Magnetic moments of Ca4GdGa2As6 (Pbam)

The starting structure is that of Ca5Sn2As6 (Pbam), with the Ca on one of its sites replaced by Gd, and Sn replaced by Ga.

VASP relaxed the atoms and the lattice in PBE+U, with PBE PAW potentials (Ca_pv, Ga_d, As, Gd), a 520 eV cutoff, Gaussian smearing of 0.1 eV, U = 6 eV on Gd f and 2×2×7 k-points along the computed cell's own vectors. The spins are collinear and spin–orbit coupling is left out, so no moment has an orbital part. An atom's moment is the part within a sphere round it, so the atoms' moments needn't add up to the cell's. In a test, a search of spin orders like the one below ended with antiparallel spins for three in four known antiferromagnets, and with parallel ones for seven in eight ferromagnets.

Computing times, on virtual CPUs of a shared server
Method | k-points | Work | Runs | Total CPU time
PBE+U (VASP) | 2×2×7 | 1 cell of 26 atoms, relaxed | 5 | 12 h
A total includes any relaxation, mostly from another method's geometry, and further runs for band edges, spin states, other properties or references, whose cells and meshes can differ.

The PBE+U formation energy is against the pure elements, each relaxed by the same method, and has no fitted corrections. In a test on known compounds, such values lay typically 0.05 eV per atom from measured enthalpies, and over 0.18 in one case of ten. It doesn't show whether the crystal is stable against other compounds.

The crystal is orthorhombic, Pbam (No. 55), with a = 11.571 Å, b = 13.426 Å, c = 4.095 Å. These and the sites are of the conventional cell, and the computed one has 26 atoms.

Element | Site | Position | Spin moment in PBE+U (μB)
Ca | 4g | 0.3816, 0.2497, 0 | 0.00
Ca | 4g | 0.1367, 0.4292, 0 | −0.01
Ga | 4h | 0.2153, 0.1030, 1/2 | 0.00
As | 4g | 0.1340, 0.1910, 0 | −0.01
As | 4h | 0.3383, 0.4171, 1/2 | −0.02
As | 4h | 0.4351, 0.0991, 1/2 | 0.00
Gd | 2a | 0, 0, 0 | 6.89

Property | Method and value
Net spin moment of the 26-atom cell | PBE+U gives 14.00 μB
Formation energy | PBE+U gives −0.970 eV/atom
Volume | PBE+U gives 24.47 Å³ per atom

In PBE+U the state given has parallel spins, and no gap or one of under 0.1 eV. Its spins started with sizes of 7 μB on Gd. The crystal was first relaxed from a start with parallel spins, and one other pattern of signs was then tried at that geometry. The first state is the one given. The other had antiparallel spins that cancel, and lay within 1 meV per atom of Gd of it, above or below. So small a difference leaves the true order open. The relaxation kept the symmetry of the atoms and their starting spins. Any distortions of under 0.02 Å were then averaged out.